Relaxed structures from a DFT study of Sn on Zn's site in ZnTe (F-43m)

They can include metastable forms and reference structures, such as a clean host or a free molecule. Learned potentials proposed many of the starting structures, and made any amorphous part.

A periodic cell (1 Sn, 27 Te and 26 Zn atoms, charge -3, net moment 1 μB), relaxed in DD-RSH-CAM:
54
Lattice="9.1221 0 -9.1221 0 9.1221 -9.1221 9.1221 9.1221 0" pbc="T T T"
Zn 12.09 12.144 -18.079
Te 10.487 10.522 -16.89
Te 13.699 13.681 -16.847
Te 15.854 16.119 -15.834
Zn 12.076 9.238 -15.254
Zn 9.187 12.111 -15.308
Zn 15.167 12.31 -15.163
Zn 12.27 15.135 -15.229
Te 10.679 7.615 -13.667
Te 13.705 10.633 -13.713
Te 7.625 10.678 -13.684
Te 10.666 13.611 -13.744
Te 16.85 13.683 -13.702
Te 13.534 16.738 -13.535
Zn 15.233 15.136 -12.272
Zn 9.099 9.097 -12.178
Zn 12.174 12.121 -12.176
Zn 9.174 15.127 -12.185
Zn 12.139 6.048 -12.134
Zn 15.247 9.243 -12.078
Zn 18.076 12.145 -12.086
Zn 6.095 12.159 -12.14
Te 10.791 16.641 -10.788
Te 7.562 7.579 -10.654
Te 13.665 7.62 -10.676
Te 7.616 13.649 -10.653
Te 13.74 13.615 -10.674
Te 10.631 4.514 -10.631
Te 10.628 10.608 -10.634
Te 4.549 10.698 -10.592
Te 16.867 10.534 -10.485
Zn 15.295 12.123 -9.181
Zn 12.192 15.13 -9.172
Zn 9.14 6.092 -9.139
Zn 6.069 9.132 -9.113
Zn 12.171 9.1 -9.098
Zn 9.114 12.154 -9.105
Sn 8.793 17.103 -8.804
Te 7.591 4.585 -7.59
Te 4.512 7.604 -7.607
Te 10.651 7.58 -7.561
Te 7.572 10.649 -7.566
Te 13.675 10.68 -7.621
Te 10.668 13.646 -7.611
Zn 0.279 6.691 -6.648
Zn 6.077 6.142 -6.068
Zn 9.119 9.132 -6.059
Zn 12.148 12.161 -6.078
Zn 5.939 0.125 -5.944
Te 4.568 4.559 -4.558
Te 7.61 7.606 -4.503
Te 10.595 10.698 -4.538
Zn 3.005 0.136 -2.999
Zn 6.624 6.679 -0.25

A periodic cell (1 Sn, 27 Te and 26 Zn atoms, charge -4), relaxed in DD-RSH-CAM:
54
Lattice="9.1221 0 -9.1221 0 9.1221 -9.1221 9.1221 9.1221 0" pbc="T T T"
Zn 15.119 15.143 -18.189
Zn 12.023 12.133 -18.124
Te 16.517 16.833 -16.805
Te 10.415 10.597 -16.736
Te 13.607 13.613 -16.669
Zn 12.125 9.339 -15.194
Zn 9.217 12.213 -15.117
Zn 15.28 12.246 -15.107
Zn 12.208 15.209 -15.08
Te 16.922 13.818 -13.86
Te 10.578 7.616 -13.83
Te 13.919 16.724 -13.846
Te 7.561 10.724 -13.651
Te 13.716 10.698 -13.615
Te 10.583 13.737 -13.554
Zn 15.232 15.025 -12.294
Zn 12.043 6.109 -12.209
Zn 9.048 9.08 -12.228
Zn 17.988 12.156 -12.199
Zn 15.252 9.209 -12.054
Zn 12.215 12.261 -12.074
Zn 9.292 15.452 -11.751
Te 12.004 16.268 -11.569
Te 10.565 4.53 -10.666
Te 7.534 7.557 -10.675
Te 13.619 7.576 -10.663
Te 10.6 10.589 -10.69
Te 4.466 10.664 -10.567
Te 7.538 13.632 -10.605
Te 16.807 10.575 -10.475
Te 13.793 13.654 -10.532
Sn 9.646 17.139 -9.736
Zn 9.076 6.078 -9.11
Zn 5.987 9.069 -9.123
Zn 12.109 9.097 -9.102
Zn 9.037 12.073 -9.118
Zn 15.237 12.087 -9.142
Zn 2.693 6.411 -9.049
Te 7.544 10.555 -7.558
Te 13.592 10.679 -7.598
Te 10.663 13.489 -7.634
Te 7.586 4.545 -7.539
Te 4.51 7.62 -7.498
Te 10.619 7.56 -7.543
Zn 0.694 6.859 -7.195
Zn 6.097 0.147 -6.139
Zn 6.114 6.136 -6.038
Zn 9.095 9.093 -5.977
Zn 12.095 12.1 -5.957
Te 4.523 4.574 -4.545
Te 7.618 7.56 -4.42
Te 10.599 10.593 -4.418
Zn 5.983 3.037 -2.966
Zn 2.116 0.446 -2.034

A periodic cell (27 Te and 27 Zn atoms), relaxed in DD-RSH-CAM:
54
Lattice="9.1221 0 -9.1221 0 9.1221 -9.1221 9.1221 9.1221 0" pbc="T T T"
Te 10.656 10.655 -16.728
Te 13.704 13.682 -16.722
Te 16.741 16.716 -16.736
Zn 9.14 12.181 -15.201
Zn 12.178 15.205 -15.206
Zn 15.216 18.23 -15.219
Te 10.642 7.605 -13.716
Te 7.603 10.645 -13.705
Te 13.704 10.646 -13.691
Te 10.661 13.684 -13.681
Te 16.75 13.662 -13.692
Te 13.707 16.712 -13.689
Zn 6.12 6.078 -12.178
Zn 3.054 9.121 -12.155
Zn 9.131 9.135 -12.195
Zn 12.189 12.171 -12.162
Zn 9.135 15.199 -12.151
Te 10.657 4.565 -10.654
Te 7.624 7.6 -10.659
Te 13.686 7.605 -10.657
Te 10.655 10.634 -10.661
Te 7.609 13.67 -10.651
Te 4.575 10.645 -10.64
Te 16.734 10.644 -10.639
Te 13.711 13.684 -10.649
Te 10.652 16.713 -10.635
Zn 6.105 3.052 -9.114
Zn 12.175 3.062 -9.126
Zn 3.065 6.076 -9.122
Zn 9.136 6.088 -9.132
Zn 0.019 9.134 -9.122
Zn 6.094 9.111 -9.142
Zn 12.168 9.127 -9.129
Zn 9.133 12.15 -9.135
Te 7.617 4.57 -7.605
Te 4.579 7.596 -7.606
Te 10.656 7.595 -7.606
Te 7.62 10.619 -7.617
Te 13.7 10.633 -7.616
Te 10.648 13.669 -7.615
Zn 6.095 6.084 -6.073
Zn 3.062 9.143 -6.094
Zn 9.13 9.111 -6.075
Zn 6.107 12.153 -6.105
Zn 12.176 12.156 -6.097
Zn 9.125 15.178 -6.098
Te 4.561 4.557 -4.573
Te 7.612 7.593 -4.553
Te 10.655 10.633 -4.572
Zn 6.083 3.045 -3.054
Zn 3.037 6.101 -3.067
Zn 0.023 3.033 -3.04
Zn 6.094 9.134 -3.038
Zn 6.091 6.092 -0.02

A periodic cell (1 Sn, 27 Te and 26 Zn atoms, charge -1, atomic moments summing to 0.5 μB), relaxed in r2SCAN+rVV10:
54
Lattice="9.1221 0 -9.1221 0 9.1221 -9.1221 9.1221 9.1221 0" pbc="T T T"
Zn 12.023 12.023 -18.169
Zn 15.09 15.143 -18.138
Te 10.415 10.39 -16.952
Te 13.588 13.542 -16.697
Te 16.437 16.576 -16.402
Zn 12.069 9.238 -15.298
Zn 9.2 12.026 -15.34
Zn 12.184 15.176 -15.181
Zn 9.13 6.104 -15.135
Zn 15.182 12.136 -15.145
Te 10.667 13.548 -13.771
Te 10.649 7.634 -13.667
Te 13.688 10.546 -13.677
Te 16.732 13.668 -13.676
Te 13.702 16.703 -13.666
Te 7.615 10.696 -13.643
Zn 9.228 15.151 -12.268
Zn 12.221 12.137 -12.184
Zn 6.1 6.067 -12.145
Zn 12.169 6.14 -12.131
Zn 9.119 9.143 -12.146
Te 10.964 16.582 -10.92
Te 16.614 10.953 -10.746
Te 10.681 4.581 -10.616
Te 7.609 7.595 -10.636
Te 13.66 7.61 -10.574
Te 4.604 10.697 -10.629
Te 10.646 10.668 -10.626
Te 13.689 13.672 -10.635
Te 7.636 13.772 -10.606
Zn 3.111 6.105 -9.114
Zn 9.13 6.085 -9.112
Zn 6.099 9.144 -9.125
Zn 12.142 9.149 -9.093
Zn 9.128 12.21 -9.116
Zn 6.05 3.142 -9.032
Te 7.627 4.582 -7.555
Te 4.579 7.636 -7.593
Te 10.663 7.591 -7.582
Te 7.619 10.669 -7.597
Te 13.665 10.68 -7.571
Te 10.639 13.762 -7.606
Zn 3.042 3.129 -6.078
Zn 6.111 6.143 -6.069
Zn 9.153 9.149 -6.103
Zn 6.007 0.111 -5.945
Te 7.673 7.613 -4.582
Te 10.675 10.677 -4.575
Te 4.577 4.617 -4.543
Zn 3.181 0.107 -3.111
Zn 0.087 3.134 -3.068
Zn 6.126 3.135 -2.997
Zn 6.181 9.08 -2.941
Sn 8.325 8.294 -0.789
